Relaxed structures: SnSiO4

In SnSiO4, one Sn atom in 8 was replaced by Al, In or Bi. All runs used one cell of 48 atoms, in which the atoms and the lattice relaxed.

Al substituting for Sn in SnSiO4 (Cmmm), 1 in 8, relaxed in PBEsol:
{"group": "Fmmm", "cell": {"a": 11.706, "b": 12.475, "c": 12.832}, "sites": [["Al", "4a", 0, 0, 0], ["O", "8i", 0, 0, 0.1555], ["O", "8i", 0, 0, 0.3362], ["O", "16j", 0.25, 0.25, 0.0884], ["O", "16m", 0, 0.2474, 0.411], ["O", "16n", 0.2494, 0, 0.1616], ["O", "16o", 0.1153, 0.1067, 0], ["O", "16o", 0.1268, 0.1098, 0.5], ["O", "32p", 0.1249, 0.1402, 0.2488], ["Si", "16n", 0.1233, 0, 0.2459], ["Si", "16o", 0.1239, 0.2474, 0], ["Sn", "4b", 0, 0, 0.5], ["Sn", "8c", 0, 0.25, 0.25], ["Sn", "8f", 0.25, 0.25, 0.25], ["Sn", "8g", 0.2441, 0, 0]]}

In substituting for Sn in SnSiO4 (Cmmm), 1 in 8, relaxed in PBEsol:
{"group": "Fmmm", "cell": {"a": 11.804, "b": 12.574, "c": 12.932}, "sites": [["In", "4a", 0, 0, 0], ["O", "8i", 0, 0, 0.1667], ["O", "8i", 0, 0, 0.3412], ["O", "16j", 0.25, 0.25, 0.0891], ["O", "16m", 0, 0.2494, 0.4115], ["O", "16n", 0.2494, 0, 0.1619], ["O", "16o", 0.1256, 0.1099, 0.5], ["O", "16o", 0.1279, 0.1128, 0], ["O", "32p", 0.1251, 0.1405, 0.2513], ["Si", "16n", 0.1239, 0, 0.2504], ["Si", "16o", 0.1255, 0.2497, 0], ["Sn", "4b", 0, 0, 0.5], ["Sn", "8c", 0, 0.25, 0.25], ["Sn", "8f", 0.25, 0.25, 0.25], ["Sn", "8g", 0.2481, 0, 0]]}

Bi substituting for Sn in SnSiO4 (Cmmm), 1 in 8, spin-polarized, relaxed in PBEsol:
{"group": "Fmmm", "cell": {"a": 11.877, "b": 12.618, "c": 12.954}, "sites": [["Bi", "4a", 0, 0, 0], ["O", "8i", 0, 0, 0.1697], ["O", "8i", 0, 0, 0.3421], ["O", "16j", 0.25, 0.25, 0.089], ["O", "16m", 0, 0.2488, 0.0882], ["O", "16n", 0.2498, 0, 0.3384], ["O", "16o", 0.1244, 0.1096, 0.5], ["O", "16o", 0.1329, 0.114, 0], ["O", "32p", 0.1251, 0.1405, 0.2515], ["Si", "16n", 0.1254, 0, 0.2533], ["Si", "16o", 0.126, 0.2483, 0.5], ["Sn", "4b", 0, 0, 0.5], ["Sn", "8c", 0, 0.25, 0.25], ["Sn", "8f", 0.25, 0.25, 0.25], ["Sn", "8g", 0.2481, 0, 0.5]]}
